Relaxed structures from a DFT study of Cr on Hf's site in HfO2 (P42/nmc)

They can include metastable forms and reference structures, such as a clean host or a free molecule. Learned potentials proposed many of the starting structures, and made any amorphous part.

A periodic cell (CrHf47O96, charge +1, atomic moments summing to 0.9 μB), relaxed in r2SCAN:
144
Lattice="0 -7.1528 10.4038 7.1528 -10.7293 0 7.1528 10.7293 0" pbc="T T T"
O 8.062 -6.218 0.245
O 4.455 4.512 0.246
O 4.499 -6.293 0.303
O 4.471 -2.722 0.256
O 8.002 -2.653 0.314
O 11.67 -2.653 0.312
O 8.02 0.893 0.291
O 11.653 0.891 0.29
O 8.021 4.436 0.302
O 8.054 8.01 0.257
O 0.97 0.899 0.362
O 4.402 0.895 0.362
Hf 8.076 -7.979 1.246
Hf 4.441 2.746 1.244
Hf 4.478 -4.495 1.295
Hf 8.042 -4.452 1.283
Hf 11.627 -4.454 1.285
Hf 4.442 -0.952 1.256
Hf 0.924 -0.946 1.257
Hf 8.008 -0.869 1.338
Hf 11.66 -0.87 1.339
Hf 11.659 2.65 1.338
Hf 8.013 2.651 1.339
Hf 8.043 6.237 1.294
O 9.836 -7.808 2.224
O 2.684 -1.148 2.231
O 6.343 -8.192 2.336
O 2.685 -4.478 2.313
O 6.264 -4.475 2.314
O 9.833 -4.468 2.304
O 9.834 -0.862 2.293
O 6.178 -0.758 2.347
O 13.491 -0.761 2.346
O 6.177 2.546 2.337
O 9.835 2.657 2.302
O 6.255 6.258 2.309
O 4.495 -6.319 2.892
O 8.008 -6.234 2.873
O 0.855 -2.726 2.871
O 4.513 -2.727 2.871
O 8.027 -2.622 2.894
O 11.64 -2.622 2.892
O 8.043 0.895 2.908
O 11.627 0.898 2.908
O 8.027 4.414 2.89
O 4.508 4.504 2.873
O 8.323 -9.857 3.041
O 4.196 0.888 3.041
Hf 9.835 -6.291 3.844
Hf 2.683 -2.665 3.843
Hf 2.684 -6.265 3.926
Hf 6.259 -6.243 3.901
Hf 6.261 -2.703 3.898
Hf 9.834 -2.682 3.923
Hf 13.409 -2.703 3.892
Cr 2.683 0.886 3.9
Hf 9.835 0.894 3.869
Hf 6.26 4.485 3.896
Hf 6.27 -9.837 3.977
Hf 6.247 0.891 3.977
O 9.84 -8.326 4.783
O 2.68 -0.626 4.792
O 6.216 -11.691 4.931
O 6.212 -7.986 4.93
O 2.679 -4.459 4.868
O 6.266 -4.473 4.937
O 9.84 -4.492 4.868
O 13.408 -4.473 4.931
O 6.312 -0.962 4.932
O 9.832 -0.869 4.918
O 6.295 2.744 4.93
O 9.841 2.654 4.918
O 4.548 -9.838 5.482
O 8.162 -6.33 5.472
O 11.509 -6.329 5.471
O 4.409 -6.233 5.51
O 8.118 -2.713 5.504
O 11.558 -2.71 5.501
O 1.005 -2.621 5.458
O 4.36 -2.621 5.459
O 7.972 0.897 5.482
O 8.107 4.493 5.507
O 7.771 -9.837 5.587
O 4.747 0.886 5.587
Hf 7.983 -11.608 6.542
Hf 11.686 -8.076 6.544
Hf 4.457 -8.041 6.492
Hf 8.065 -4.508 6.494
Hf 11.604 -4.509 6.488
Hf 0.91 -4.432 6.492
Hf 4.454 -4.434 6.497
Hf 4.534 -0.88 6.548
Hf 8.059 -0.902 6.486
Hf 11.613 -0.906 6.489
Hf 8.06 2.692 6.497
Hf 7.986 -8.075 6.553
O 9.834 -11.628 7.446
O 9.837 -8.098 7.448
O 6.222 -11.643 7.546
O 2.682 -8.04 7.504
O 6.265 -4.482 7.499
O 9.837 -4.533 7.508
O 13.405 -4.482 7.496
O 2.68 -4.411 7.489
O 6.298 -0.916 7.546
O 9.835 -0.887 7.511
O 6.225 -8.034 7.553
O 6.29 2.694 7.551
O 8.024 -13.398 8.064
O 4.464 -9.837 8.071
O 8.03 -9.844 8.127
O 8.035 -6.293 8.095
O 11.635 -6.29 8.093
O 0.908 -6.233 8.117
O 4.456 -6.228 8.118
O 4.494 -2.668 8.066
O 8.068 -2.721 8.095
O 11.603 -2.715 8.094
O 4.489 0.878 8.127
O 8.053 0.894 8.072
Hf 6.239 -13.415 9.096
Hf 2.681 -9.874 9.072
Hf 6.227 -9.835 9.124
Hf 9.835 -9.799 9.096
Hf 2.681 -6.266 9.13
Hf 6.247 -6.258 9.109
Hf 9.836 -6.253 9.099
Hf 13.421 -6.259 9.108
Hf 6.282 -2.686 9.097
Hf 9.836 -2.713 9.121
Hf 2.682 -2.648 9.056
Hf 6.288 0.893 9.126
O 6.306 -15.201 10.119
O 6.249 -11.632 10.123
O 9.834 -11.583 10.085
O 2.685 -8.079 10.082
O 6.206 -8.042 10.138
O 9.835 -8.037 10.098
O 13.471 -8.041 10.137
O 6.211 -4.471 10.12
O 9.839 -4.492 10.12
O 2.686 -4.438 10.065
O 6.272 -0.902 10.123
O 9.836 -0.928 10.115

A periodic cell (CrHf47O96, atomic moments summing to 1.8 μB), relaxed in r2SCAN:
144
Lattice="0 -7.1528 10.4038 7.1528 -10.7293 0 7.1528 10.7293 0" pbc="T T T"
O 4.481 -6.269 0.305
O 8.041 -6.227 0.288
O 4.471 -2.681 0.298
O 8.02 -2.656 0.311
O 11.646 -2.654 0.311
O 0.929 0.913 0.335
O 4.442 0.912 0.334
O 8.033 0.902 0.298
O 11.632 0.899 0.297
O 4.476 4.504 0.289
O 8.041 4.465 0.305
O 8.056 8.05 0.297
Hf 8.06 -8.005 1.296
Hf 4.467 -4.476 1.297
Hf 8.05 -4.448 1.309
Hf 11.621 -4.449 1.31
Hf 0.904 -0.894 1.299
Hf 4.462 -0.896 1.3
Hf 8.033 -0.87 1.332
Hf 11.636 -0.87 1.339
Hf 4.464 2.723 1.29
Hf 8.04 2.671 1.326
Hf 11.633 2.669 1.328
Hf 8.056 6.255 1.302
O 6.288 -8.085 2.327
O 9.84 -7.861 2.266
O 2.686 -4.433 2.312
O 6.251 -4.434 2.319
O 9.835 -4.37 2.292
O 2.683 -0.885 2.334
O 9.833 -0.855 2.302
O 6.223 -0.781 2.329
O 13.449 -0.781 2.332
O 6.231 2.65 2.327
O 9.836 2.702 2.313
O 6.269 6.303 2.316
O 4.478 -6.253 2.896
O 8.037 -6.209 2.906
O 0.89 -2.638 2.897
O 4.476 -2.637 2.897
O 8.026 -2.623 2.901
O 11.643 -2.617 2.901
O 8.051 0.924 2.908
O 11.619 0.917 2.909
O 4.486 4.531 2.907
O 8.045 4.484 2.895
O 8.187 -9.776 2.973
O 4.336 0.947 2.972
Cr 2.686 0.808 3.768
Hf 9.84 -6.412 3.928
Hf 2.685 -6.243 3.938
Hf 6.254 -6.246 3.891
Hf 6.258 -2.702 3.895
Hf 9.833 -2.732 3.924
Hf 13.411 -2.699 3.894
Hf 2.683 -2.611 3.913
Hf 9.835 0.888 3.9
Hf 6.269 4.482 3.89
Hf 6.281 -9.832 3.956
Hf 6.239 0.892 3.958
O 9.849 -8.32 4.844
O 6.189 -11.68 4.917
O 6.182 -7.99 4.915
O 6.26 -4.474 4.935
O 9.841 -4.536 4.877
O 13.417 -4.472 4.931
O 2.676 -4.427 4.885
O 6.347 -0.956 4.912
O 9.834 -0.892 4.911
O 2.684 -0.666 4.856
O 6.325 2.737 4.915
O 9.839 2.672 4.92
O 4.498 -9.838 5.504
O 8.13 -6.332 5.492
O 11.547 -6.328 5.494
O 4.398 -6.225 5.514
O 8.125 -2.727 5.507
O 11.559 -2.722 5.505
O 0.97 -2.626 5.49
O 4.394 -2.627 5.49
O 8.022 0.896 5.504
O 8.11 4.498 5.513
O 7.742 -9.845 5.58
O 4.783 0.873 5.582
Hf 7.998 -11.598 6.54
Hf 8.022 -8.097 6.53
Hf 11.645 -8.1 6.515
Hf 4.461 -8.041 6.499
Hf 8.066 -4.518 6.498
Hf 11.603 -4.516 6.496
Hf 0.902 -4.438 6.504
Hf 4.455 -4.44 6.512
Hf 4.504 -0.871 6.548
Hf 8.057 -0.914 6.484
Hf 11.611 -0.915 6.486
Hf 8.048 2.691 6.503
O 6.227 -11.632 7.537
O 9.827 -11.615 7.481
O 9.837 -8.07 7.491
O 2.678 -8.034 7.524
O 6.244 -8.019 7.535
O 6.264 -4.465 7.503
O 9.836 -4.491 7.516
O 13.403 -4.466 7.501
O 2.676 -4.419 7.509
O 6.285 -0.911 7.533
O 9.835 -0.872 7.515
O 6.266 2.703 7.535
O 8.026 -13.397 8.096
O 4.467 -9.808 8.102
O 8.037 -9.831 8.124
O 8.046 -6.254 8.102
O 0.899 -6.23 8.116
O 4.458 -6.219 8.117
O 11.623 -6.25 8.102
O 4.48 -2.667 8.098
O 8.062 -2.695 8.101
O 11.608 -2.691 8.101
O 4.474 0.882 8.124
O 8.045 0.911 8.101
Hf 6.238 -13.404 9.112
Hf 2.679 -9.837 9.092
Hf 6.235 -9.82 9.13
Hf 9.832 -9.813 9.118
Hf 2.677 -6.257 9.129
Hf 9.835 -6.25 9.109
Hf 13.411 -6.251 9.107
Hf 6.254 -6.249 9.106
Hf 2.675 -2.664 9.088
Hf 6.275 -2.67 9.108
Hf 9.833 -2.689 9.114
Hf 6.276 0.907 9.128
O 6.276 -15.195 10.117
O 6.237 -11.616 10.123
O 9.832 -11.601 10.103
O 2.686 -8.052 10.128
O 6.224 -8.031 10.132
O 9.829 -8.034 10.112
O 13.449 -8.032 10.133
O 6.24 -4.461 10.117
O 9.835 -4.474 10.122
O 2.681 -4.445 10.096
O 6.279 -0.883 10.123
O 9.84 -0.899 10.117

A periodic cell (CrHf47O96, atomic moments summing to 1.8 μB), relaxed in r2SCAN:
144
Lattice="0 -7.1528 10.4038 7.1528 -10.7293 0 7.1528 10.7293 0" pbc="T T T"
O 4.482 -6.277 0.303
O 8.046 -6.24 0.283
O 4.476 -2.696 0.287
O 8.022 -2.668 0.31
O 11.645 -2.667 0.31
O 0.93 0.897 0.332
O 4.437 0.896 0.332
O 8.036 0.892 0.293
O 11.633 0.89 0.294
O 4.47 4.49 0.284
O 8.039 4.455 0.303
O 8.047 8.035 0.288
Hf 8.063 -8.019 1.291
Hf 4.469 -4.482 1.299
Hf 8.049 -4.462 1.304
Hf 11.622 -4.463 1.305
Hf 0.912 -0.912 1.295
Hf 4.455 -0.914 1.293
Hf 8.03 -0.878 1.329
Hf 11.64 -0.879 1.332
Hf 4.459 2.709 1.287
Hf 8.035 2.662 1.324
Hf 11.636 2.661 1.325
Hf 8.053 6.247 1.301
O 6.296 -8.126 2.324
O 9.838 -7.865 2.266
O 2.685 -4.48 2.307
O 6.256 -4.461 2.316
O 9.834 -4.427 2.302
O 2.684 -0.993 2.305
O 9.834 -0.877 2.298
O 6.217 -0.799 2.328
O 13.455 -0.802 2.33
O 6.224 2.61 2.326
O 9.836 2.676 2.306
O 6.264 6.274 2.314
O 4.483 -6.285 2.893
O 8.024 -6.231 2.901
O 0.88 -2.685 2.896
O 4.487 -2.686 2.895
O 8.03 -2.642 2.897
O 11.639 -2.64 2.897
O 8.049 0.899 2.906
O 11.623 0.894 2.906
O 8.038 4.45 2.892
O 4.496 4.506 2.901
O 8.212 -9.813 2.968
O 4.31 0.915 2.968
Cr 2.685 0.853 3.82
Hf 6.291 -9.838 3.946
Hf 9.838 -6.377 3.906
Hf 2.684 -6.243 3.927
Hf 6.252 -6.248 3.896
Hf 6.262 -2.706 3.896
Hf 9.834 -2.719 3.923
Hf 13.408 -2.702 3.893
Hf 2.683 -2.604 3.904
Hf 6.229 0.888 3.946
Hf 9.835 0.889 3.89
Hf 6.269 4.481 3.895
O 9.842 -8.302 4.842
O 6.198 -11.682 4.913
O 6.2 -7.998 4.913
O 6.263 -4.477 4.934
O 9.84 -4.519 4.883
O 13.413 -4.475 4.93
O 2.679 -4.438 4.882
O 6.327 -0.955 4.91
O 9.837 -0.891 4.909
O 2.684 -0.673 4.858
O 6.316 2.731 4.913
O 9.835 2.669 4.913
O 4.505 -9.839 5.498
O 8.136 -6.326 5.49
O 11.543 -6.324 5.49
O 4.41 -6.233 5.508
O 8.113 -2.721 5.504
O 11.566 -2.719 5.503
O 0.973 -2.632 5.487
O 4.391 -2.634 5.486
O 8.015 0.891 5.498
O 8.103 4.495 5.507
O 7.768 -9.846 5.569
O 4.755 0.88 5.57
Hf 8.008 -11.602 6.533
Hf 8.019 -8.091 6.527
Hf 11.654 -8.091 6.521
Hf 4.464 -8.045 6.493
Hf 8.068 -4.512 6.499
Hf 11.605 -4.511 6.495
Hf 0.906 -4.442 6.501
Hf 4.455 -4.444 6.507
Hf 4.503 -0.873 6.535
Hf 8.056 -0.91 6.484
Hf 11.616 -0.911 6.484
Hf 8.052 2.687 6.492
O 6.233 -11.639 7.532
O 9.832 -11.615 7.484
O 9.838 -8.078 7.482
O 2.68 -8.048 7.512
O 6.243 -8.028 7.532
O 6.263 -4.474 7.501
O 9.839 -4.504 7.516
O 13.407 -4.473 7.499
O 2.678 -4.437 7.507
O 6.282 -0.92 7.529
O 9.837 -0.881 7.51
O 6.275 2.694 7.532
O 8.034 -13.405 8.092
O 4.47 -9.825 8.094
O 8.038 -9.837 8.12
O 8.046 -6.264 8.098
O 11.629 -6.268 8.098
O 0.901 -6.24 8.111
O 4.459 -6.234 8.112
O 4.478 -2.68 8.092
O 8.065 -2.708 8.099
O 11.61 -2.701 8.098
O 4.479 0.881 8.121
O 8.046 0.892 8.093
Hf 6.242 -13.414 9.105
Hf 2.681 -9.851 9.084
Hf 6.239 -9.833 9.126
Hf 9.835 -9.821 9.111
Hf 2.68 -6.266 9.121
Hf 6.255 -6.26 9.104
Hf 9.838 -6.257 9.105
Hf 13.415 -6.261 9.105
Hf 2.679 -2.673 9.091
Hf 6.274 -2.683 9.101
Hf 9.836 -2.698 9.115
Hf 6.278 0.895 9.126
O 6.278 -15.204 10.115
O 6.246 -11.627 10.12
O 9.832 -11.608 10.104
O 2.684 -8.064 10.112
O 6.23 -8.043 10.128
O 9.833 -8.043 10.105
O 13.441 -8.043 10.129
O 2.681 -4.458 10.096
O 6.239 -4.472 10.116
O 9.838 -4.483 10.118
O 6.272 -0.897 10.119
O 9.838 -0.907 10.113

A periodic cell (CrHf19O40, atomic moments summing to 1.8 μB), relaxed in r2SCAN:
60
Lattice="3.5764 7.1528 -5.2019 3.5764 7.1528 5.2019 7.1528 -3.5764 -5.2019" pbc="T T T"
O 9.891 2.815 -8.057
O 8.031 4.446 -7.505
Hf 6.315 4.441 -6.463
Hf 9.982 4.469 -6.507
O 6.219 2.694 -5.451
O 9.844 2.666 -5.451
O 6.25 6.248 -5.531
O 9.811 6.266 -5.459
O 13.355 9.844 -5.445
O 7.997 0.905 -4.907
O 4.346 4.447 -4.922
O 8.051 4.449 -4.904
O 11.677 8.021 -4.887
O 8.007 8.057 -4.869
Hf 8.101 -0.878 -3.895
Hf 4.476 2.681 -3.883
Hf 8.052 2.68 -3.86
Hf 4.484 6.227 -3.915
Hf 8.012 6.226 -3.913
Hf 11.56 6.261 -3.862
Hf 11.632 9.839 -3.874
Hf 8.055 9.873 -3.921
O 2.658 2.532 -2.951
O 6.241 5.918 -3.001
O 6.295 10.186 -3.004
O 6.33 -1.078 -2.863
O 9.841 2.574 -2.859
O 6.257 2.789 -2.861
O 9.771 6.445 -2.862
O 9.795 9.706 -2.853
O 4.559 0.876 -2.29
O 7.976 0.913 -2.29
O 4.376 4.397 -2.302
O 8.127 4.453 -2.294
O 11.656 8.076 -2.298
O 8.153 11.703 -2.299
O 7.787 8.048 -2.212
O 4.76 8.065 -2.21
Hf 2.689 0.893 -1.357
Hf 6.243 4.495 -1.354
Hf 6.287 11.604 -1.355
Hf 2.65 4.497 -1.256
Hf 9.752 8.047 -1.291
Hf 6.278 0.911 -1.208
Hf 9.823 4.453 -1.209
Cr 6.308 8.049 -1.116
O 6.22 6.382 -0.377
O 6.263 9.715 -0.372
O 2.679 2.693 -0.327
O 9.833 6.248 -0.251
O 6.291 2.676 -0.243
O 0.918 0.885 0.335
O 4.572 4.499 0.274
O 7.967 4.499 0.309
O 8.103 8.031 0.309
O 4.351 8.06 0.334
Hf 4.469 6.262 1.323
Hf 8.117 6.252 1.344
O 6.289 6.41 2.248
O 4.392 8.063 2.924

A periodic cell (CrHf47O96, atomic moments summing to 1.8 μB), relaxed in r2SCAN:
144
Lattice="0 -7.1528 10.4038 7.1528 -10.7293 0 7.1528 10.7293 0" pbc="T T T"
O 4.474 -6.278 0.299
O 8.049 -6.252 0.263
O 4.474 -2.708 0.263
O 8.021 -2.676 0.3
O 11.641 -2.668 0.294
O 0.928 0.895 0.311
O 4.442 0.887 0.317
O 8.031 0.888 0.287
O 11.621 0.892 0.284
O 4.472 4.487 0.26
O 8.024 4.454 0.298
O 8.039 8.035 0.264
Hf 8.099 -8.029 1.28
Hf 4.481 -4.481 1.294
Hf 8.042 -4.478 1.284
Hf 11.631 -4.47 1.286
Hf 0.942 -0.913 1.276
Hf 4.437 -0.928 1.272
Hf 8.025 -0.883 1.317
Hf 11.655 -0.876 1.318
Hf 4.438 2.706 1.261
Hf 8.03 2.659 1.317
Hf 11.657 2.657 1.32
Hf 8.045 6.257 1.289
O 9.847 -7.755 2.223
O 2.688 -1.188 2.225
O 6.331 -8.158 2.307
O 2.686 -4.503 2.303
O 6.264 -4.472 2.302
O 9.834 -4.442 2.297
O 9.84 -0.859 2.285
O 6.197 -0.786 2.311
O 13.483 -0.79 2.308
O 6.196 2.575 2.307
O 9.841 2.649 2.292
O 6.26 6.258 2.298
O 4.496 -6.317 2.885
O 8.011 -6.212 2.889
O 0.859 -2.742 2.888
O 4.51 -2.736 2.886
O 8.028 -2.617 2.886
O 11.643 -2.624 2.883
O 8.032 0.898 2.905
O 11.656 0.893 2.903
O 8.029 4.409 2.883
O 4.509 4.528 2.892
O 8.317 -9.833 2.963
O 4.225 0.89 2.959
Hf 6.382 -9.837 3.88
Hf 2.686 -6.266 3.894
Hf 9.837 -6.288 3.856
Hf 6.261 -6.247 3.913
Hf 2.682 -2.657 3.856
Hf 6.262 -2.69 3.906
Hf 9.835 -2.679 3.893
Hf 13.41 -2.696 3.904
Hf 6.186 0.894 3.885
Hf 9.852 0.893 3.868
Hf 6.264 4.48 3.905
Cr 2.727 0.892 4.042
O 9.812 -8.175 4.845
O 2.657 -0.767 4.846
O 6.254 -11.646 4.9
O 6.245 -8.031 4.9
O 2.673 -4.483 4.88
O 6.246 -4.467 4.922
O 9.819 -4.462 4.883
O 13.404 -4.473 4.921
O 6.233 -0.91 4.904
O 9.818 -0.888 4.901
O 6.228 2.699 4.903
O 9.827 2.672 4.9
O 4.467 -9.839 5.487
O 7.926 -9.835 5.516
O 4.45 -6.254 5.489
O 8.093 -6.278 5.482
O 11.542 -6.279 5.483
O 0.949 -2.667 5.476
O 4.391 -2.662 5.472
O 8.042 -2.685 5.489
O 11.601 -2.689 5.488
O 4.504 0.893 5.486
O 7.996 0.897 5.484
O 8.043 4.47 5.487
Hf 8.016 -11.62 6.496
Hf 4.465 -8.057 6.48
Hf 8.02 -8.054 6.503
Hf 11.636 -8.055 6.499
Hf 0.896 -4.464 6.489
Hf 4.455 -4.462 6.49
Hf 8.052 -4.476 6.493
Hf 11.603 -4.479 6.494
Hf 4.484 -0.891 6.501
Hf 8.046 -0.885 6.483
Hf 11.615 -0.887 6.482
Hf 8.045 2.676 6.487
O 6.24 -11.639 7.51
O 9.825 -11.641 7.475
O 9.829 -8.054 7.476
O 2.679 -8.036 7.492
O 6.244 -8.038 7.512
O 2.675 -4.461 7.492
O 6.256 -4.463 7.495
O 9.828 -4.492 7.506
O 13.401 -4.473 7.496
O 6.263 -0.904 7.505
O 9.83 -0.879 7.501
O 6.26 2.685 7.508
O 8.033 -13.418 8.075
O 4.469 -9.834 8.079
O 8.04 -9.841 8.097
O 8.037 -6.267 8.09
O 11.62 -6.267 8.089
O 0.889 -6.247 8.095
O 4.467 -6.239 8.098
O 4.471 -2.68 8.071
O 8.055 -2.696 8.092
O 11.604 -2.703 8.093
O 4.47 0.887 8.086
O 8.044 0.897 8.077
Hf 6.245 -13.424 9.091
Hf 2.679 -9.859 9.079
Hf 6.25 -9.841 9.106
Hf 9.833 -9.821 9.093
Hf 2.679 -6.265 9.087
Hf 6.252 -6.264 9.101
Hf 9.828 -6.26 9.099
Hf 13.405 -6.256 9.096
Hf 2.677 -2.669 9.071
Hf 6.261 -2.691 9.092
Hf 9.829 -2.703 9.113
Hf 6.262 0.898 9.106
O 6.258 -15.205 10.109
O 6.254 -11.636 10.106
O 9.833 -11.612 10.088
O 2.683 -8.058 10.08
O 6.241 -8.052 10.111
O 9.825 -8.047 10.095
O 13.419 -8.041 10.109
O 2.691 -4.466 10.075
O 6.24 -4.476 10.104
O 9.818 -4.483 10.109
O 6.258 -0.896 10.101
O 9.821 -0.909 10.104

A periodic cell (CrHf19O40, charge -2, atomic moments summing to 3.5 μB), relaxed in r2SCAN:
60
Lattice="3.5764 7.1528 -5.2019 3.5764 7.1528 5.2019 7.1528 -3.5764 -5.2019" pbc="T T T"
O 9.831 2.65 -8.084
O 8.092 4.522 -7.483
Hf 9.962 4.482 -6.559
Hf 6.335 4.451 -6.43
O 6.326 2.631 -5.521
O 9.766 2.72 -5.519
O 9.817 6.25 -5.528
O 6.284 6.304 -5.518
O 13.439 9.768 -5.483
O 8.074 8.06 -4.982
O 4.575 4.462 -4.907
O 7.957 4.483 -4.851
O 11.47 8.061 -4.852
O 8.14 0.87 -4.849
Hf 8.105 -0.952 -3.9
Hf 4.428 2.693 -3.9
Hf 8.049 2.677 -3.884
Hf 11.581 6.25 -3.919
Hf 4.47 6.278 -3.902
Hf 7.999 6.308 -3.908
Hf 8.056 9.8 -3.91
Hf 11.627 9.83 -3.884
O 6.237 5.986 -2.976
O 6.293 10.11 -2.975
O 6.307 -0.845 -2.909
O 2.634 2.6 -2.913
O 6.229 2.701 -2.92
O 9.866 2.669 -2.915
O 9.796 6.209 -2.908
O 9.845 9.893 -2.885
O 8.037 8.059 -2.451
O 4.511 8.04 -2.418
O 4.497 0.926 -2.344
O 4.373 4.372 -2.298
O 11.583 8.015 -2.283
O 8.149 11.737 -2.294
O 8.041 1.01 -2.241
O 8.06 4.359 -2.242
Hf 2.689 0.889 -1.382
Hf 6.2 4.485 -1.386
Hf 9.716 8.025 -1.362
Hf 6.324 11.603 -1.383
Hf 6.265 0.928 -1.283
Hf 9.833 4.428 -1.278
Hf 2.611 4.477 -1.226
Cr 6.267 8.043 -0.872
O 2.66 2.628 -0.313
O 6.235 2.741 -0.285
O 6.286 6.145 -0.258
O 9.849 6.265 -0.325
O 6.233 9.94 -0.257
O 0.864 0.872 0.239
O 8.203 4.447 0.35
O 4.369 4.471 0.295
O 4.382 8.032 0.286
O 8.105 8.055 0.267
Hf 4.513 6.238 1.306
Hf 8.093 6.256 1.28
O 6.311 6.353 2.282
O 4.452 8.021 2.873

A periodic cell (CrHf19O40, charge -2, atomic moments summing to 3.5 μB), relaxed in r2SCAN:
60
Lattice="3.5764 7.1528 -5.2019 3.5764 7.1528 5.2019 7.1528 -3.5764 -5.2019" pbc="T T T"
O 9.812 2.353 -8.189
O 8.084 4.331 -7.473
Hf 6.268 4.475 -6.443
Hf 9.82 4.545 -6.444
O 6.535 2.666 -5.562
O 9.873 2.703 -5.565
O 6.345 6.295 -5.459
O 9.936 6.334 -5.503
O 13.614 9.786 -5.544
O 8.221 0.87 -4.851
O 8.144 4.534 -4.855
O 8.124 8.073 -4.923
O 11.665 8.088 -4.905
O 4.736 4.423 -4.817
Hf 7.985 -0.894 -3.902
Hf 8.04 2.704 -3.914
Hf 4.448 6.261 -3.908
Hf 11.57 6.323 -3.889
Hf 11.573 9.849 -3.853
Hf 4.39 2.683 -3.807
Hf 7.966 6.337 -3.831
Hf 7.973 9.817 -3.845
O 6.22 -0.902 -2.882
O 6.265 2.552 -2.93
O 9.857 2.62 -2.946
O 6.215 5.982 -2.91
O 9.798 6.103 -2.902
O 9.793 9.812 -2.893
O 2.591 2.622 -2.811
O 6.19 9.824 -2.831
O 4.318 7.861 -2.42
O 8.024 7.978 -2.382
O 4.42 0.894 -2.295
O 8.034 0.856 -2.28
O 11.52 7.944 -2.288
O 4.44 4.245 -2.194
O 8.037 4.318 -2.229
O 8.051 11.547 -2.229
Hf 2.646 0.916 -1.27
Hf 6.23 0.985 -1.317
Hf 9.836 4.441 -1.31
Hf 2.601 4.466 -1.281
Hf 6.222 4.56 -1.272
Hf 9.69 8.058 -1.301
Cr 5.834 8.422 -1.271
Hf 6.23 11.598 -1.303
O 6.345 2.737 -0.282
O 9.953 6.251 -0.324
O 2.748 2.656 -0.236
O 6.337 6.21 -0.155
O 6.4 9.935 -0.13
O 0.964 0.897 0.272
O 4.465 8.085 0.291
O 4.468 4.467 0.371
O 8.263 4.452 0.353
O 8.318 8.079 0.373
Hf 4.525 6.283 1.295
Hf 8.002 6.296 1.253
O 6.288 6.158 2.378
O 4.484 7.924 2.888

A periodic cell (CrHf19O40, charge -4, atomic moments summing to 2.1 μB), relaxed in r2SCAN:
60
Lattice="3.5764 7.1528 -5.2019 3.5764 7.1528 5.2019 7.1528 -3.5764 -5.2019" pbc="T T T"
O 9.838 2.679 -8.048
O 8.16 4.679 -7.347
Hf 10.044 4.445 -6.597
Hf 6.367 4.513 -6.374
O 10.038 6.205 -5.613
O 6.445 2.675 -5.513
O 13.541 9.714 -5.465
O 9.602 2.84 -5.443
O 6.328 6.38 -5.448
O 8.36 8.082 -5.024
O 4.734 4.471 -4.854
O 11.584 8.023 -4.853
O 8.179 0.927 -4.822
O 7.847 4.593 -4.68
Hf 8.169 -0.978 -4.055
Hf 4.355 2.643 -3.952
Hf 11.575 6.173 -3.977
Hf 4.458 6.288 -3.951
Hf 7.938 6.47 -3.874
Hf 8.003 9.727 -3.858
Hf 11.604 9.789 -3.904
Hf 8.02 2.743 -3.807
O 6.428 -0.696 -2.971
O 9.784 6.132 -2.999
O 6.256 10.248 -2.991
O 6.162 2.677 -2.883
O 9.892 2.786 -2.93
O 9.885 9.983 -2.858
O 6.208 6.078 -2.81
O 4.538 8.156 -2.583
O 4.254 4.211 -2.361
O 8.137 8.088 -2.412
O 4.487 0.843 -2.311
O 11.627 8.039 -2.289
O 8.09 1.235 -2.177
O 8.153 11.782 -2.249
O 7.976 4.293 -2.075
Hf 2.631 0.919 -1.407
Hf 6.029 4.43 -1.368
Hf 6.311 11.552 -1.356
Hf 6.302 0.928 -1.337
Hf 9.812 4.393 -1.289
Cr 5.755 7.318 -1.299
Hf 9.779 8.064 -1.285
Hf 2.627 4.643 -1.179
O 2.679 2.669 -0.377
O 10.055 6.261 -0.432
O 6.394 2.786 -0.231
O 6.378 9.947 -0.221
O 6.542 5.995 -0.101
O 0.865 0.829 0.112
O 4.565 7.958 0.2
O 4.361 4.464 0.284
O 8.346 8.016 0.34
O 8.544 4.442 0.54
Hf 4.541 6.211 1.35
Hf 8.127 6.268 1.361
O 6.182 9.565 2.219
O 6.307 6.325 2.359
O 4.444 8.003 2.805
